Computed properties of TiNbPtAl5 (Pmm2)

TiNbPtAl5 was built from TiMoPtAl5 (Pmm2; itself made from TiMoAl6 by substitution) by replacing Mo by Nb.

How was it computed?
Structure relaxed by r2SCAN in our DFT code. Relaxed separately: the hybrid HSE06 (our DFT code).

Computing times, on virtual CPUs of a shared AMD EPYC server
Method | k-points | One run
r2SCAN (our DFT code) | 9×10×4 | 70 s on 1 CPU
mBEEF (VASP) | 9×10×4 | not given
r2SCAN+rVV10 (our DFT code) | 9×10×4 | 44 s on 1 CPU
HSE06 (our DFT code) | 7×8×3 | 83 s on 2 CPUs
HISS (our DFT code) | 7×8×3 | 85 s on 2 CPUs
One run is the wall time to compute the 8-atom cell from scratch, at fixed geometry with those k-points, plus any analysis of its bands, orbitals and charges, which differs between methods.

The resistivity is only the part that phonons cause in a perfect, ordered crystal, by the Boltzmann equation with harmonic phonons and no thermal expansion. In tests, half of 74 compounds measured 1.1 to 2 times r2SCAN's value, or 1.2 to 2.1 times PBEsol's, in part from their defects. A quarter measured more, carbides often several times as much, and a few about a third less than was computed. Spin-orbit coupling is left out, and can matter with Pt: in tests with Ta, W, Re, Ir and Pt, leaving it out put the resistivity 4 to 36% low. The mean over directions is the inverse of the mean conductivity, and is near a polycrystal's value. HSE06 tends to make a metal's bands too wide and its moments too large, so a GGA is often nearer to measurement.

Where are the atoms?
The crystal is orthorhombic (Pmm2). Its primitive cell in JSON:
{"lattice_angstrom": [[3.8467, 0.0, 0.0], [0.0, 3.7791, 0.0], [0.0, 0.0, 8.5972]], "species": ["Al", "Al", "Al", "Al", "Al", "Ti", "Nb", "Pt"], "fractional": [[0.5, 0.5, 0.9796], [0.0, 0.0, 0.5154], [0.0, 0.5, 0.2545], [0.5, 0.0, 0.252], [0.0, 0.5, 0.7534], [0.5, 0.5, 0.5038], [0.0, 0.0, 0.0053], [0.5, 0.0, 0.7361]]}

What does the calculation predict?
Property | r2SCAN | HSE06
Formation energy (eV/atom) | −0.569 | −0.597
Volume per atom (Å³) | 15.62 | 15.59
Resistivity from phonons at 300 K (mean over directions), in μΩ cm | 26.4 | n/a

It has no band gap in r2SCAN. It has none in HSE06 or HISS either.

What is known of its stability?
At 0 K, r2SCAN finds no imaginary vibration in a supercell of 256 atoms.